Tetragonal MnPt6Si from first principles

MnPt6Si was derived from FePt6Si (P4/mmm; itself made from Ni3Fe by substitution) by replacing Fe by Mn.

Method
The geometry is from PBEsol (VASP, 500 eV cutoff) under symmetry constraints. Values from the machine-learned potential MACE-MPA-0 follow a separate relaxation.

Computing times, on virtual CPUs of a shared server
Method | k-points | One run
PBEsol (VASP) | 6×6×6 | 2.6 min on 16 CPUs
MACE-MPA-0 | n/a | under 1 s on 1 CPU
One run is the wall time to compute the 16-atom cell from scratch, at fixed geometry with those k-points, plus any analysis of its bands, orbitals and charges, which differs between methods.

A machine-learned potential finds that this structure, once disturbed, distorts and gains at least 34 meV per atom. The density of states is a broadened average over interpolated bands, and can be 20% or more from the value at the Fermi level itself. The formation energy's elemental references include antiferromagnetic fcc Mn. Bulk MnPt6Si was computed with one antiparallel order, which can lower its symmetry. At its relaxed geometry under PBEsol, the parallel order ends about 35 meV per magnetic atom lower, so the moment, gap and stability given are not the ground state's.

Structure
The crystal is tetragonal (P4/mmm). Its 16-atom cell in extended XYZ format, in Å:
16
Lattice="-3.8694 -3.8694 0 -3.8694 3.8694 0 -3.8694 0 -7.7286" pbc="T T T"
Si -3.869 0 -3.864
Si -7.739 0 -3.864
Mn 0 0 0
Mn -3.869 0 0
Pt -1.935 -1.935 0
Pt -9.673 0 -5.771
Pt -7.739 -1.935 -5.771
Pt -5.804 -1.935 -3.864
Pt -1.935 0 -1.958
Pt -3.869 1.935 -1.958
Pt -1.935 1.935 0
Pt -5.804 0 -5.771
Pt -7.739 1.935 -5.771
Pt -5.804 1.935 -3.864
Pt -5.804 0 -1.958
Pt -3.869 -1.935 -1.958

Properties
Formation energy (eV/atom): PBEsol gives −0.343, MACE-MPA-0 gives −0.349
Volume per atom (Å³): PBEsol gives 14.46, MACE-MPA-0 gives 15.04
Density of states within 0.4 eV of E_F (states/eV per atom): PBEsol gives 0.67

It has no band gap in PBEsol, and the states at the Fermi level are mainly Pt d.

Stability
At 0 K, MACE-MPA-0 finds it unstable, with imaginary vibration at the zone centre (down to 84i cm⁻¹).